Relaxed structures: SrPd2As2

In SrPd2As2, every As atom was replaced by Si, P or Sb. Each began in the structure of SrPd2As2, and the atoms and the lattice relaxed within its symmetry.

SrPd2As2 (I4/mmm), relaxed in revTPSS (VASP):
{"group": "I4/mmm", "cell": {"a": 4.35, "c": 10.316}, "sites": [["As", "4e", 0, 0, 0.3766], ["Pd", "4d", 0, 0.5, 0.25], ["Sr", "2a", 0, 0, 0]]}

SrPd2As2 (I4/mmm), relaxed in rev-vdW-DF2 (CP2K):
{"group": "I4/mmm", "cell": {"a": 4.437, "c": 10.386}, "sites": [["As", "4e", 0, 0, 0.3752], ["Pd", "4d", 0, 0.5, 0.25], ["Sr", "2a", 0, 0, 0]]}

SrPd2Si2 (I4/mmm), relaxed in rev-vdW-DF2 (CP2K):
{"group": "I4/mmm", "cell": {"a": 4.32, "c": 9.992}, "sites": [["Pd", "4d", 0, 0.5, 0.25], ["Si", "4e", 0, 0, 0.3743], ["Sr", "2a", 0, 0, 0]]}

SrPd2P2 (I4/mmm), relaxed in r2SCAN (VASP):
{"group": "I4/mmm", "cell": {"a": 4.249, "c": 9.778}, "sites": [["P", "4e", 0, 0, 0.3865], ["Pd", "4d", 0, 0.5, 0.25], ["Sr", "2a", 0, 0, 0]]}

SrPd2P2 (I4/mmm), relaxed in rev-vdW-DF2 (CP2K):
{"group": "I4/mmm", "cell": {"a": 4.271, "c": 9.797}, "sites": [["P", "4e", 0, 0, 0.3845], ["Pd", "4d", 0, 0.5, 0.25], ["Sr", "2a", 0, 0, 0]]}

SrPd2Sb2 (I4/mmm), unstable to distortion according to a learned potential, relaxed in r2SCAN (VASP):
{"group": "I4/mmm", "cell": {"a": 4.649, "c": 11.016}, "sites": [["Pd", "4d", 0, 0.5, 0.25], ["Sb", "4e", 0, 0, 0.3682], ["Sr", "2a", 0, 0, 0]]}

SrPd2Sb2 (I4/mmm), unstable to distortion according to a learned potential, relaxed in revTPSS (VASP):
{"group": "I4/mmm", "cell": {"a": 4.609, "c": 10.941}, "sites": [["Pd", "4d", 0, 0.5, 0.25], ["Sb", "4e", 0, 0, 0.3684], ["Sr", "2a", 0, 0, 0]]}

SrPd2Sb2 (I4/mmm), unstable to distortion according to a learned potential, relaxed in rev-vdW-DF2 (CP2K):
{"group": "I4/mmm", "cell": {"a": 4.716, "c": 11.093}, "sites": [["Pd", "4d", 0, 0.5, 0.25], ["Sb", "4e", 0, 0, 0.3684], ["Sr", "2a", 0, 0, 0]]}

SrPd2Sb2 (I4/mmm), held on the lattice of SrPd2As2, relaxed in r2SCAN (VASP):
{"group": "I4/mmm", "cell": {"a": 4.395, "c": 10.321}, "sites": [["Pd", "4d", 0, 0.5, 0.25], ["Sb", "4e", 0, 0, 0.3724], ["Sr", "2a", 0, 0, 0]]}

SrPd2Sb2 (I4/mmm), held on the lattice of SrPd2As2, relaxed in PBEsol (VASP):
{"group": "I4/mmm", "cell": {"a": 4.361, "c": 10.222}, "sites": [["Pd", "4d", 0, 0.5, 0.25], ["Sb", "4e", 0, 0, 0.3723], ["Sr", "2a", 0, 0, 0]]}

SrPd2Sb2 (I4/mmm), held on the lattice of SrPd2As2, relaxed in rev-vdW-DF2 (CP2K):
{"group": "I4/mmm", "cell": {"a": 4.437, "c": 10.386}, "sites": [["Pd", "4d", 0, 0.5, 0.25], ["Sb", "4e", 0, 0, 0.3732], ["Sr", "2a", 0, 0, 0]]}
